Relaxed structures: HfNb4N5

Hydrostatic pressure was applied to HfNb4N5. The atoms and the lattice relaxed at each pressure.

HfNb4N5 (I4/mmm), at 3 GPa, relaxed in PBE (VASP):
{"group": "I4/mmm", "cell": {"a": 3.113, "c": 22.518}, "sites": [["Hf", "2a", 0, 0, 0], ["N", "2b", 0, 0, 0.5], ["N", "4e", 0, 0, 0.0963], ["N", "4e", 0, 0, 0.2943], ["Nb", "4e", 0, 0, 0.194], ["Nb", "4e", 0, 0, 0.3933]]}

HfNb4N5 (I4/mmm), at 6 GPa, relaxed in PBE (VASP):
{"group": "I4/mmm", "cell": {"a": 3.104, "c": 22.428}, "sites": [["Hf", "2a", 0, 0, 0], ["N", "2b", 0, 0, 0.5], ["N", "4e", 0, 0, 0.0963], ["N", "4e", 0, 0, 0.2943], ["Nb", "4e", 0, 0, 0.1941], ["Nb", "4e", 0, 0, 0.3934]]}

HfNb4N5 (I4/mmm), at 12 GPa, relaxed in PBE (VASP):
{"group": "I4/mmm", "cell": {"a": 3.087, "c": 22.265}, "sites": [["Hf", "2a", 0, 0, 0], ["N", "2b", 0, 0, 0.5], ["N", "4e", 0, 0, 0.0964], ["N", "4e", 0, 0, 0.2943], ["Nb", "4e", 0, 0, 0.1942], ["Nb", "4e", 0, 0, 0.3937]]}
